Computed properties of NaInBi (P1)

NaInBi was derived from NaInSb (P1) by replacing Sb by Bi.

Quantum ESPRESSO relaxed the cell in PBEsol, with PseudoDojo 0.4.1 norm-conserving PBEsol pseudopotentials, cutoffs of 90 Ry for the orbitals and 360 Ry for the density, and Gaussian smearing of 0.1 eV. A copy was also relaxed with the machine-learned potential PET-OMAD-S and r2SCAN (VASP).

Computing times, on virtual CPUs of a shared Intel Xeon server
Method | k-points | One run
PBEsol (Quantum ESPRESSO) | 9×7×5 | 4.7 min on 16 CPUs
r2SCAN (VASP) | 9×7×5 | not given
HSE06 (VASP) | 5×4×3 | not given
PET-OMAD-S | n/a | under 1 s on 1 CPU
One run is the wall time to compute the 6-atom cell from scratch, at fixed geometry with those k-points, plus any analysis of its bands, orbitals and charges, which differs between methods.

The relaxed crystal lies within 0.1 Å of the higher symmetry Cm. In a test of crystals so near a higher symmetry, about one in twenty had stopped over 1 meV per atom short of its minimum. The density of states is a broadened average over interpolated bands, and can be 20% or more from the value at the Fermi level itself.

data_NaInBi
_symmetry_space_group_name_H-M 'P1'
_symmetry_Int_Tables_number 1
_cell_length_a 4.651
_cell_length_b 5.912
_cell_length_c 7.62
_cell_angle_alpha 99.45
_cell_angle_beta 90.02
_cell_angle_gamma 113.01
loop_
_atom_site_label
_atom_site_fract_x
_atom_site_fract_y
_atom_site_fract_z
Na1 0.0226 0.9783 0.9939
Na2 0.3358 0.6091 0.2993
In1 0.8274 0.5874 0.6258
In2 0.0712 0.0757 0.5297
Bi1 0.2881 0.5076 0.8494
Bi2 0.627 0.1884 0.2944

Method | Formation energy (eV/atom) | Volume per atom (Å³) | Bulk modulus (GPa) | Density of states at E_F (states/eV per atom)
PBEsol | −0.182 | 31.62 | n/a | 0.12
PET-OMAD-S | −0.195 | 31.34 | 20 | n/a
r2SCAN | −0.308 | 32.34 | n/a | 0.06

It has no band gap in PBEsol.

At 0 K, PET-OMAD-S finds no imaginary vibration in a supercell of 48 atoms.